Relaxed structures: MoCrO3S3

Hydrostatic pressure was applied to MoCrO3S3. The atoms and the lattice relaxed at each pressure.

MoCrO3S3 (Pm), at 1.5 GPa, relaxed in PBE+D3(BJ) (VASP):
{"group": "Pm", "cell": {"a": 5.138, "b": 5.949, "c": 5.357, "beta": 115.08}, "sites": [["Cr", "1b", 0.073, 0.5, 0.1823], ["Mo", "1a", 0.9333, 0, 0.8195], ["O", "1a", 0.2541, 0, 0.7982], ["O", "2c", 0.8968, 0.2557, 0.0051], ["S", "1a", 0.6055, 0, 0.4045], ["S", "1b", 0.0949, 0.5, 0.5666], ["S", "1b", 0.4774, 0.5, 0.2187]]}

MoCrO3S3 (Pm), at 3 GPa, relaxed in PBE+D3(BJ) (VASP):
{"group": "Pm", "cell": {"a": 4.963, "b": 5.897, "c": 5.253, "beta": 115.58}, "sites": [["Cr", "1b", 0.0719, 0.5, 0.1883], ["Mo", "1a", 0.9341, 0, 0.8129], ["O", "1a", 0.2644, 0, 0.7874], ["O", "2c", 0.8919, 0.2538, 0.0063], ["S", "1a", 0.592, 0, 0.3883], ["S", "1b", 0.0935, 0.5, 0.5828], ["S", "1b", 0.4923, 0.5, 0.2278]]}

MoCrO3S3 (Pm), at 4.5 GPa, relaxed in PBE+D3(BJ) (VASP):
{"group": "Pm", "cell": {"a": 4.857, "b": 5.824, "c": 5.211, "beta": 116.08}, "sites": [["Cr", "1b", 0.0695, 0.5, 0.1936], ["Mo", "1a", 0.9355, 0, 0.8066], ["O", "1a", 0.2722, 0, 0.7792], ["O", "2c", 0.8867, 0.2521, 0.0058], ["S", "1a", 0.5827, 0, 0.3764], ["S", "1b", 0.0982, 0.5, 0.5954], ["S", "1b", 0.5005, 0.5, 0.2372]]}
